Relaxed structures: ScAlGa6O12

One point defect at a time was put into ScAlGa6O12: O vacancy (site 3 of 12); O vacancy (site 11 of 12); Sc-on-Ga antisite (site 1 of 6). The perfect cell has 40 atoms. Its lattice was held, and the atoms relaxed.

A neutral O vacancy (site 3 of 12) in ScAlGa6O12 (P1), 40-atom cell, relaxed in PBE:
39
Lattice="3.1184 -1.4643 -5.7669 -4.654 -6.1945 0 -4.647 4.7301 -5.7665" pbc="T T T"
O -4.77 -2.485 -10.09
Ga -3.11 1.522 -9.659
O -3.098 -0.285 -8.986
O -3.104 -4.28 -8.427
O -4.569 1.874 -8.353
O -1.622 1.953 -8.205
Ga -4.681 -0.049 -7.582
Ga 1.567 0.046 -7.649
Ga -1.491 0.045 -7.505
O -4.749 -1.955 -7.256
O -7.652 -1.87 -7.348
O -1.411 -1.883 -7.201
Al -6.228 -2.877 -6.998
Sc -4.645 3.334 -6.967
Sc -3.066 -2.91 -6.947
Al 0.044 -2.842 -6.921
O -1.558 -5.79 -6.425
O -3.108 0.283 -6.39
O -6.172 0.425 -6.375
O 0.063 0.512 -6.415
O -6.259 -3.258 -5.256
O 0.068 -3.231 -5.174
O -3.067 -3.255 -5.018
O -4.716 2.934 -5.039
Ga -1.798 -6.259 -4.577
Ga -6.259 -0.137 -4.603
Ga -3.042 -0.087 -4.552
Ga 0.288 -0.073 -4.6
O -4.649 -1.051 -4.274
O -1.401 -0.979 -4.262
Ga -7.764 -2.957 -3.98
Ga -4.702 -2.991 -4.012
Ga -1.501 -2.927 -3.918
O -4.63 -4.843 -3.26
O -3.122 1.331 -3.283
O -1.534 -4.833 -3.248
O -3.026 -2.697 -2.382
Ga -3.086 -4.607 -1.807
O -1.643 -0.381 -1.447

A neutral O vacancy (site 11 of 12) in ScAlGa6O12 (P1), 40-atom cell, relaxed in PBE:
39
Lattice="3.1184 -1.4643 -5.7669 -4.654 -6.1945 0 -4.647 4.7301 -5.7665" pbc="T T T"
O -4.625 -2.493 -10.027
Ga -3.099 1.767 -9.662
O -3.073 -0.195 -8.928
O -3.072 -4.314 -8.39
O -4.628 1.865 -8.326
O -1.679 1.947 -8.1
Ga -1.402 0.02 -7.7
Ga -4.718 -0.023 -7.629
O -7.643 -1.856 -7.202
O -4.744 -1.92 -7.231
O -1.454 -1.867 -7.184
Al -6.214 -2.872 -6.94
Sc -3.09 -2.939 -6.934
Al 0.004 -2.865 -6.932
Sc -4.65 3.323 -6.928
O -1.57 -5.852 -6.396
O -6.175 0.466 -6.372
O 0.059 0.476 -6.426
O -6.168 -3.31 -5.22
O 0.029 -3.296 -5.187
O -3.076 -3.337 -5.017
Ga -3.111 0.013 -4.957
O -4.651 2.91 -5.005
Ga -1.553 -6.248 -4.568
Ga -6.164 -0.062 -4.574
Ga -0.012 -0.031 -4.624
O -4.619 -1.031 -4.262
O -1.561 -1.006 -4.29
O 1.54 -1.022 -4.254
Ga -7.663 -3.001 -4.02
Ga -1.506 -2.934 -3.968
Ga -4.628 -2.954 -3.925
O -1.545 -4.865 -3.252
O -3.1 1.332 -3.304
O -4.635 -4.899 -3.241
O -3.129 -2.747 -2.386
Ga -1.557 1.449 -1.889
Ga -3.1 -4.648 -1.78
O -1.666 -0.439 -1.468

A neutral Sc-on-Ga antisite (site 1 of 6) in ScAlGa6O12 (P1), 40-atom cell, relaxed in PBE:
40
Lattice="3.1184 -1.4643 -5.7669 -4.654 -6.1945 0 -4.647 4.7301 -5.7665" pbc="T T T"
O -4.618 -2.492 -10.069
Ga -3.1 1.751 -9.713
O -3.116 -0.166 -9.037
O -3.078 -4.342 -8.409
O -4.643 1.882 -8.382
O -1.565 2.062 -8.208
Ga -4.683 0.001 -7.62
Sc -1.527 0.07 -7.531
O -1.457 -1.97 -7.187
O -7.663 -1.85 -7.218
O -4.723 -1.892 -7.239
Al -6.203 -2.822 -6.974
Sc -3.111 -2.98 -6.933
Al 0.01 -2.914 -6.936
Sc -4.641 3.284 -6.942
O -1.553 -5.821 -6.403
O -3.195 0.396 -6.367
O -6.179 0.482 -6.41
O 0.131 0.518 -6.369
O -6.184 -3.296 -5.247
O 0.023 -3.315 -5.201
O -3.092 -3.308 -5.005
O -4.643 2.876 -5.026
Ga -1.538 -6.249 -4.579
Ga -3.116 -0.06 -4.564
Ga -6.199 -0.024 -4.621
Ga 0.046 -0.025 -4.592
O -4.671 -1.034 -4.254
O -1.523 -1.012 -4.327
O 1.565 -1.042 -4.283
Ga -7.7 -2.979 -4.001
Ga -1.503 -2.972 -3.969
Ga -4.669 -2.981 -3.95
O -1.556 -4.88 -3.266
O -3.07 1.317 -3.284
O -4.633 -4.906 -3.232
O -3.104 -2.754 -2.422
Ga -1.538 1.443 -1.854
Ga -3.087 -4.65 -1.802
O -1.665 -0.457 -1.475
